Relaxed structures: In2AlPAs2

One point defect at a time was put into In2AlPAs2: In vacancy (site 4 of 4); As interstitial. The perfect cell has 24 atoms. Its lattice was held, and the atoms relaxed.

In2AlPAs2 (P1), relaxed in PBEsol:
24
Lattice="-2.3895 4.1574 6.7719 2.3891 4.1566 -6.7715 -10.7866 -2.078 -0.0124" pbc="T T T"
P -9.55 4.157 -3.406
In -5.171 2.079 -3.134
As -2.736 2.077 -2.157
As -2.736 6.234 -2.157
In -9.213 2.079 -1.998
As -6.775 2.078 -1.019
As -6.776 6.235 -1.019
Al -2.454 -0.001 -0.841
Al -2.454 4.156 -0.84
As -0.144 0.001 -0.026
As -0.144 4.158 -0.026
Al -6.426 0 0.307
Al -6.426 4.157 0.307
As -4.063 0.001 1.015
As -4.064 4.158 1.016
In -10.343 0.001 1.408
In -10.343 4.158 1.408
P -7.908 0.001 2.176
P -7.909 4.158 2.176
In -3.539 2.08 2.516
In -3.539 6.237 2.516
P -11.939 4.157 3.366
In -7.561 2.08 3.638
In -11.603 2.079 4.774

A neutral In vacancy (site 4 of 4) in In2AlPAs2 (P1), 24-atom cell, relaxed in PBEsol:
23
Lattice="-2.3895 4.1574 6.7719 2.3891 4.1566 -6.7715 -10.7866 -2.078 -0.0124" pbc="T T T"
As -1.615 3.935 -5.676
P 0.914 2.112 -3.426
P -9.564 4.159 -3.394
In -5.068 2.084 -3.141
As -2.602 2.066 -2.216
As -2.697 6.227 -2.185
In -9.214 2.031 -2.017
As -6.794 6.251 -1.055
As -6.726 2.076 -1.039
Al -2.452 -0.014 -0.832
Al -2.455 4.152 -0.835
As -0.125 4.193 -0.003
Al -6.357 -0.014 0.311
Al -6.428 4.181 0.306
As -4.053 4.31 1.073
In -10.342 0.003 1.424
In -10.453 4.171 1.553
P -7.885 -0.001 2.161
P -7.938 4.167 2.183
In -3.545 2.055 2.43
In -7.537 2.082 3.631
In -11.649 2.158 4.715
As -2.515 4.133 6.758

A neutral As interstitial in In2AlPAs2 (P1), 24-atom cell, spin-polarized, relaxed in PBEsol:
25
Lattice="-2.3895 4.1574 6.7719 2.3891 4.1566 -6.7715 -10.7866 -2.078 -0.0124" pbc="T T T"
As -1.617 4.002 -5.683
In -5.069 2.089 -3.318
As -2.654 2.034 -2.203
In -9.431 2.226 -2.219
As -2.753 6.205 -2.184
As -6.773 6.247 -1.069
Al -2.599 4.111 -0.87
As -5.495 2.041 -0.79
As -7.868 2.132 -0.179
As -0.29 4.169 -0.137
Al -6.363 -0.058 0.334
Al -6.456 4.242 0.315
As -4.117 4.203 1.054
In -10.345 0.035 1.275
In -10.348 4.126 1.304
P -7.928 0.001 2.124
P -7.946 4.152 2.153
In -3.613 2.049 2.442
In -3.343 6.165 2.602
P -1.202 2.22 3.212
P -11.767 4.171 3.377
In -7.555 2.071 3.601
In -11.601 2.083 4.78
Al -4.885 4.128 5.913
As -2.563 4.146 6.704
